Relaxed structures: Ag4CuIn

One point defect at a time was put into Ag4CuIn: Ag vacancy (site 4 of 4); In vacancy. The perfect cell has 24 atoms. Its lattice was held, and the atoms relaxed.

Ag4CuIn (P3m1), relaxed in PBEsol:
{"group": "P3m1", "cell": {"a": 2.937, "c": 13.493}, "sites": [["Ag", "1a", 0, 0, 0.2525], ["Ag", "1a", 0, 0, 0.5938], ["Ag", "1c", "2/3", "1/3", 0.0824], ["Ag", "1c", "2/3", "1/3", 0.4227], ["Cu", "1c", "2/3", "1/3", 0.7453], ["In", "1a", 0, 0, 0.9034]]}

A neutral Ag vacancy (site 4 of 4) in Ag4CuIn (P3m1), 24-atom cell, relaxed in r2SCAN:
{"group": "P3m1", "cell": {"a": 5.944, "c": 13.621}, "sites": [["Ag", "1a", 0, 0, 0.2564], ["Ag", "1b", "1/3", "2/3", 0.0795], ["Ag", "1b", "1/3", "2/3", 0.4261], ["Ag", "3d", 0.0014, 0.5007, 0.2541], ["Ag", "3d", 0.3312, 0.1656, 0.4277], ["Ag", "3d", 0.3355, 0.1678, 0.084], ["Ag", "3d", 0.5018, 0.0035, 0.5973], ["Cu", "1b", "1/3", "2/3", 0.7423], ["Cu", "3d", 0.2855, 0.1427, 0.7388], ["In", "1a", 0, 0, 0.9116], ["In", "3d", 0.5014, 0.0029, 0.8946]]}

A neutral Ag vacancy (site 4 of 4) in Ag4CuIn (P3m1), 24-atom cell, relaxed in PBEsol:
{"group": "P3m1", "cell": {"a": 5.875, "c": 13.493}, "sites": [["Ag", "1a", 0, 0, 0.256], ["Ag", "1b", "1/3", "2/3", 0.0802], ["Ag", "1b", "1/3", "2/3", 0.4253], ["Ag", "3d", 0.001, 0.5005, 0.2541], ["Ag", "3d", 0.3312, 0.1656, 0.4271], ["Ag", "3d", 0.3352, 0.1676, 0.0839], ["Ag", "3d", 0.5013, 0.0027, 0.596], ["Cu", "1b", "1/3", "2/3", 0.7427], ["Cu", "3d", 0.291, 0.1455, 0.7391], ["In", "1a", 0, 0, 0.911], ["In", "3d", 0.5012, 0.0025, 0.8968]]}

A neutral In vacancy in Ag4CuIn (P3m1), 24-atom cell, relaxed in r2SCAN:
{"group": "P3", "cell": {"a": 5.944, "c": 13.621}, "sites": [["Ag", "1a", 0, 0, 0.254], ["Ag", "1a", 0, 0, 0.5902], ["Ag", "1b", "1/3", "2/3", 0.0726], ["Ag", "1b", "1/3", "2/3", 0.4268], ["Ag", "3d", 0.0029, 0.506, 0.252], ["Ag", "3d", 0.331, 0.157, 0.0817], ["Ag", "3d", 0.3371, 0.1616, 0.4242], ["Ag", "3d", 0.4814, 0.4757, 0.6015], ["Cu", "1b", "1/3", "2/3", 0.7493], ["Cu", "3d", 0.2621, 0.0394, 0.7545], ["In", "3d", 0.0013, 0.6182, 0.8961]]}

A neutral In vacancy in Ag4CuIn (P3m1), 24-atom cell, relaxed in PBEsol:
{"group": "P3", "cell": {"a": 5.875, "c": 13.493}, "sites": [["Ag", "1a", 0, 0, 0.2543], ["Ag", "1a", 0, 0, 0.5888], ["Ag", "1b", "1/3", "2/3", 0.0743], ["Ag", "1b", "1/3", "2/3", 0.4266], ["Ag", "3d", 0.0028, 0.5067, 0.2525], ["Ag", "3d", 0.3316, 0.1544, 0.0828], ["Ag", "3d", 0.3372, 0.1616, 0.4238], ["Ag", "3d", 0.4803, 0.4756, 0.6002], ["Cu", "1b", "1/3", "2/3", 0.75], ["Cu", "3d", 0.2725, 0.0542, 0.7517], ["In", "3d", 0.0048, 0.6294, 0.8987]]}
